Monoclinic TaW3S4Se4 from first principles

The starting structure is that of WS2 (R3m), with 1/4 of the W replaced by Ta and 1/2 of the S replaced by Se in one ordered arrangement.

Our DFT code relaxed the cell in r2SCAN+D3(BJ), with our DFT code's soft PAW datasets, plane waves to 500 eV, Gaussian smearing of 0.1 eV. That geometry also served for the hybrid HSEsol (our DFT code). A copy was also relaxed with rVV10 (our DFT code) and the hybrid HSE06+D3(BJ) (our DFT code).

Computing times, on virtual CPUs of a shared Intel Xeon server
Method | k-points | One run
r2SCAN+D3(BJ) (our DFT code) | 9×5×9 | 4 min on 4 CPUs
r2SCAN+D3(BJ) (VASP) | 9×5×9 | not given
rVV10 (our DFT code) | 9×5×9 | 3.3 min on 2 CPUs
MS2 (VASP) | 9×5×9 | not given
OFR2 (VASP) | 9×5×9 | not given
HSEsol (our DFT code) | 9×5×9 | 4.1 min on 16 CPUs
HSE06+D3(BJ) (our DFT code) | 9×5×9 | 3.2 min on 16 CPUs
One run is the wall time to compute the 12-atom cell from scratch, at fixed geometry with those k-points, plus any analysis of its bands, orbitals and charges, which differs between methods.

The formation energy's elemental references include the S8 molecule. HSE06+D3(BJ) (our DFT code): In tests on layered crystals, this functional made a layer's own lattice about 1% too small, and put the layers about 3% too close. HSEsol tends to make a metal's bands too wide and its moments too large, so a GGA is often nearer to measurement. HSE06+D3(BJ) tends to make a metal's bands too wide and its moments too large, so a GGA is often nearer to measurement. HSEsol is HSE06's screened hybrid on PBEsol in place of PBE. The density of states is a broadened average over interpolated bands, and can be 20% or more from the value at the Fermi level itself.

Property | r2SCAN+D3(BJ) | rVV10 | HSEsol | HSE06+D3(BJ)
Formation energy (eV/atom) | −0.874 | −0.739 | n/a | −0.887
Density of states within 0.4 eV of E_F (states/eV per atom) | 0.25 | 0.30 | 0.20 | 0.19

data_TaW3S4Se4
_symmetry_space_group_name_H-M 'Cm'
_symmetry_Int_Tables_number 8
_cell_length_a 25.323
_cell_length_b 3.276
_cell_length_c 5.667
_cell_angle_alpha 90
_cell_angle_beta 95.18
_cell_angle_gamma 90
loop_
_atom_site_label
_atom_site_fract_x
_atom_site_fract_y
_atom_site_fract_z
S1 0.4414 0 0.8132
S2 0.0612 0 0.3552
S3 0.3112 0 0.108
S4 0.1899 0 0.0608
Se1 0.5678 0 0.8642
Se2 0.8164 0 0.6106
Se3 0.6846 0 0.5554
Se4 0.9316 0 0.3018
Ta1 0.5003 0 0.4945
W1 0.2503 0 0.7568
W2 0.7507 0 0.244
W3 0.0008 0 0.0042